Relaxed structures: IrCo2Ni2Al5

Films of IrCo2Ni2Al5 with (110) faces were cut to different thicknesses. Each has the bulk's composition, and bare surfaces. The in-plane lattice was held at the bulk's, and all atoms relaxed.

The (110) surface of IrCo2Ni2Al5 (P4mm), 4.1 Å film, spin-polarized, relaxed in r2SCAN:
20
Lattice="14.2573 0 0 0 4.1039 0 0 0 15.0474" pbc="T T F"
Al 8.592 2.052 6.335
Al 0.06 2.052 6.421
Al 2.76 2.052 6.432
Al 5.798 2.052 6.356
Al 11.306 2.052 6.419
Ir 7.183 0 6.503
Ni 1.41 0 6.591
Ni 9.962 0 6.609
Co 12.801 0 6.646
Co 4.285 0 6.677
Co 4.285 2.052 8.37
Ni 9.962 2.052 8.438
Co 12.801 2.052 8.401
Ni 1.41 2.052 8.457
Ir 7.183 2.052 8.544
Al 0.06 0 8.626
Al 2.76 0 8.615
Al 11.306 0 8.628
Al 5.798 0 8.691
Al 8.592 0 8.712

The (110) surface of IrCo2Ni2Al5 (P4mm), 4.1 Å film, spin-polarized, relaxed in PBEsol:
20
Lattice="14.2282 0 0 0 4.0949 0 0 0 15.0474" pbc="T T F"
Al 2.823 2.047 6.408
Al 5.668 2.047 6.368
Al 8.563 2.047 6.371
Al 11.438 2.047 6.433
Al 14.192 2.047 6.424
Ir 7.126 0 6.515
Ni 1.4 0 6.637
Ni 10.001 0 6.64
Co 12.818 0 6.61
Co 4.226 0 6.676
Ni 1.4 2.047 8.41
Co 4.226 2.047 8.371
Ni 10.001 2.047 8.407
Co 12.818 2.047 8.438
Ir 7.126 2.047 8.532
Al 2.823 0 8.639
Al 11.438 0 8.614
Al 14.192 0 8.623
Al 5.668 0 8.68
Al 8.563 0 8.676

The (110) surface of IrCo2Ni2Al5 (P4mm), 6.1 Å film, spin-polarized, relaxed in r2SCAN:
30
Lattice="14.2573 0 0 0 4.1039 0 0 0 17.0947" pbc="T T F"
Al 8.609 2.052 6.34
Al 5.645 2.052 6.399
Ir 7.143 0 6.511
Al 2.844 2.052 6.488
Al 11.431 2.052 6.474
Al 14.242 2.052 6.491
Ni 1.415 0 6.64
Co 4.23 0 6.562
Ni 10.024 0 6.619
Co 12.831 0 6.569
Al 2.878 0 8.547
Al 5.621 0 8.547
Al 8.606 0 8.547
Al 11.46 0 8.547
Al 14.21 0 8.547
Ni 1.421 2.052 8.547
Co 4.251 2.052 8.547
Ir 7.144 2.052 8.547
Ni 10.001 2.052 8.547
Co 12.827 2.052 8.547
Ni 1.415 0 10.454
Co 4.23 0 10.533
Ni 10.024 0 10.476
Co 12.831 0 10.526
Ir 7.143 0 10.584
Al 2.844 2.052 10.607
Al 11.431 2.052 10.621
Al 14.242 2.052 10.604
Al 5.645 2.052 10.696
Al 8.609 2.052 10.755

The (110) surface of IrCo2Ni2Al5 (P4mm), 6.1 Å film, spin-polarized, relaxed in PBEsol:
30
Lattice="14.2282 0 0 0 4.0949 0 0 0 17.0947" pbc="T T F"
Al 8.582 2.047 6.333
Al 2.846 2.047 6.449
Al 5.607 2.047 6.373
Al 11.443 2.047 6.444
Al 14.202 2.047 6.448
Ir 7.113 0 6.522
Ni 1.407 0 6.638
Co 4.208 0 6.608
Ni 10.023 0 6.617
Co 12.82 0 6.617
Al 2.859 0 8.547
Al 5.602 0 8.547
Al 8.593 0 8.547
Al 11.446 0 8.547
Al 14.19 0 8.547
Ni 1.406 2.047 8.547
Co 4.215 2.047 8.547
Ir 7.132 2.047 8.547
Ni 10.003 2.047 8.547
Co 12.819 2.047 8.547
Ni 1.407 0 10.456
Co 4.208 0 10.486
Ni 10.023 0 10.478
Co 12.82 0 10.478
Ir 7.113 0 10.572
Al 2.846 2.047 10.645
Al 14.202 2.047 10.647
Al 5.607 2.047 10.722
Al 11.443 2.047 10.651
Al 8.582 2.047 10.762

The (110) surface of IrCo2Ni2Al5 (P4mm), 8.2 Å film, spin-polarized, relaxed in r2SCAN:
40
Lattice="14.2573 0 0 0 4.1039 0 0 0 19.1421" pbc="T T F"
Al 8.614 2.052 6.343
Al 5.638 2.052 6.398
Co 4.211 0 6.543
Ir 7.144 0 6.496
Al 2.825 2.052 6.502
Al 11.44 2.052 6.495
Al 14.253 2.052 6.517
Ni 1.413 0 6.636
Ni 10.03 0 6.589
Co 12.839 0 6.562
Al 2.871 0 8.539
Al 5.601 0 8.506
Al 8.626 0 8.502
Al 11.463 0 8.534
Al 14.217 0 8.541
Ni 1.423 2.052 8.611
Co 4.238 2.052 8.576
Ir 7.136 2.052 8.567
Ni 10.016 2.052 8.587
Co 12.833 2.052 8.592
Ni 1.423 0 10.531
Co 4.238 0 10.566
Ir 7.136 0 10.575
Ni 10.016 0 10.555
Co 12.833 0 10.55
Al 2.871 2.052 10.604
Al 5.601 2.052 10.636
Al 8.626 2.052 10.64
Al 11.463 2.052 10.608
Al 14.217 2.052 10.601
Ni 1.413 2.052 12.506
Al 2.825 0 12.64
Al 11.44 0 12.647
Al 14.253 0 12.625
Co 4.211 2.052 12.6
Ir 7.144 2.052 12.647
Ni 10.03 2.052 12.553
Co 12.839 2.052 12.58
Al 5.638 0 12.744
Al 8.614 0 12.799

The (110) surface of IrCo2Ni2Al5 (P4mm), 8.2 Å film, spin-polarized, relaxed in PBEsol:
40
Lattice="14.2282 0 0 0 4.0949 0 0 0 19.1421" pbc="T T F"
Al 8.591 2.047 6.326
Al 2.834 2.047 6.449
Al 5.597 2.047 6.353
Al 11.453 2.047 6.438
Ir 7.113 0 6.517
Al 14.201 2.047 6.458
Ni 1.403 0 6.639
Co 4.186 0 6.614
Ni 10.044 0 6.592
Co 12.821 0 6.641
Al 5.586 0 8.528
Al 8.614 0 8.511
Al 2.852 0 8.558
Al 11.441 0 8.553
Al 14.198 0 8.558
Ni 1.412 2.047 8.583
Co 4.209 2.047 8.572
Ir 7.125 2.047 8.562
Ni 10.01 2.047 8.562
Co 12.819 2.047 8.59
Ni 1.412 0 10.559
Co 4.209 0 10.57
Ir 7.125 0 10.58
Ni 10.01 0 10.58
Co 12.819 0 10.553
Al 2.852 2.047 10.584
Al 5.586 2.047 10.614
Al 8.614 2.047 10.631
Al 11.441 2.047 10.589
Al 14.198 2.047 10.584
Ni 1.403 2.047 12.503
Co 4.186 2.047 12.528
Co 12.821 2.047 12.501
Ir 7.113 2.047 12.626
Ni 10.044 2.047 12.55
Al 2.834 0 12.693
Al 11.453 0 12.705
Al 14.201 0 12.684
Al 5.597 0 12.789
Al 8.591 0 12.816
